Relaxed structures: BiSbTe3

Biaxial strain was applied to a sheet of BiSbTe3 in its plane. Positive strain is tensile. Only the atoms relaxed in the strained cells.

A sheet of BiSbTe3, -1% biaxial strain in its plane, relaxed in PBEsol (VASP):
10
Lattice="7.3678 0 0 0 4.2459 0 0 0 20.4585" pbc="T T F"
Te 4.247 1.061 6.482
Te 0.663 3.184 6.472
Sb 3.052 3.184 8.165
Bi 6.759 1.061 8.25
Te 1.898 1.061 10.201
Te 5.47 3.184 10.258
Bi 0.609 3.184 12.208
Sb 4.316 1.061 12.293
Te 6.705 1.061 13.987
Te 3.121 3.184 13.976

A sheet of BiSbTe3, -0.5% biaxial strain in its plane, relaxed in PBEsol (VASP):
10
Lattice="7.405 0 0 0 4.2673 0 0 0 20.4585" pbc="T T F"
Te 4.266 1.067 6.503
Te 0.669 3.2 6.49
Sb 3.067 3.2 8.178
Bi 6.793 1.067 8.257
Te 1.904 1.067 10.203
Te 5.501 3.2 10.256
Bi 0.612 3.2 12.202
Sb 4.338 1.067 12.28
Te 6.736 1.067 13.968
Te 3.139 3.2 13.955

A sheet of BiSbTe3, +0.5% biaxial strain in its plane, relaxed in PBEsol (VASP):
10
Lattice="7.4794 0 0 0 4.3102 0 0 0 20.4585" pbc="T T F"
Te 4.303 1.078 6.545
Te 0.683 3.233 6.527
Sb 3.097 3.233 8.203
Bi 6.864 1.078 8.27
Te 1.917 1.078 10.206
Te 5.563 3.233 10.252
Bi 0.616 3.233 12.188
Sb 4.382 1.078 12.256
Te 6.797 1.078 13.932
Te 3.176 3.233 13.914

A sheet of BiSbTe3, +1% biaxial strain in its plane, relaxed in PBEsol (VASP):
10
Lattice="7.5166 0 0 0 4.3316 0 0 0 20.4585" pbc="T T F"
Te 0.69 3.249 6.545
Te 4.322 1.083 6.566
Sb 3.112 3.249 8.215
Bi 6.899 1.083 8.277
Te 1.922 1.083 10.209
Te 5.594 3.249 10.25
Sb 4.404 1.083 12.243
Bi 0.618 3.249 12.182
Te 6.827 1.083 13.914
Te 3.195 3.249 13.893
